Relaxed structures: CTa2

Films of CTa2 with (11-20) faces were cut to different thicknesses. Each has the bulk's composition, and bare surfaces. The in-plane lattice was held at the bulk's, and all atoms relaxed.

The (11-20) surface of CTa2 (P-3m1), 4.6 Å film, relaxed in r2SCAN (VASP):
9
Lattice="4.9466 0 0 0 5.3927 0 0 0 16.0969" pbc="T T F"
C 0 2.696 6.545
Ta 3.801 0.975 6.596
Ta 1.146 4.418 6.596
C 0 0 8.048
Ta 1.325 1.763 8.048
Ta 3.622 3.629 8.048
Ta 3.801 0.975 9.501
Ta 1.146 4.418 9.501
C 0 2.696 9.551

The (11-20) surface of CTa2 (P-3m1), 6.2 Å film, relaxed in r2SCAN (VASP):
12
Lattice="4.9466 0 0 0 5.3927 0 0 0 17.6454" pbc="T T F"
C 0 2.696 6.544
Ta 3.778 0.958 6.574
Ta 1.169 4.435 6.574
Ta 1.272 1.772 8.011
Ta 3.675 3.62 8.011
C 0 0 8.071
Ta 3.675 0.924 9.635
C 0 2.696 9.575
Ta 1.272 4.469 9.635
C 0 0 11.102
Ta 1.169 1.738 11.072
Ta 3.778 3.654 11.072

The (11-20) surface of CTa2 (P-3m1), 7.7 Å film, relaxed in r2SCAN (VASP):
15
Lattice="4.9466 0 0 0 5.3927 0 0 0 19.1939" pbc="T T F"
Ta 3.781 0.953 6.57
C 0 2.696 6.55
Ta 1.165 4.44 6.57
C 0 0 8.046
Ta 1.299 1.774 7.999
Ta 3.648 3.618 7.999
Ta 3.735 0.916 9.597
C 0 2.696 9.597
Ta 1.212 4.477 9.597
C 0 0 11.148
Ta 1.299 1.774 11.195
Ta 3.648 3.618 11.195
Ta 3.781 0.953 12.624
C 0 2.696 12.644
Ta 1.165 4.44 12.624
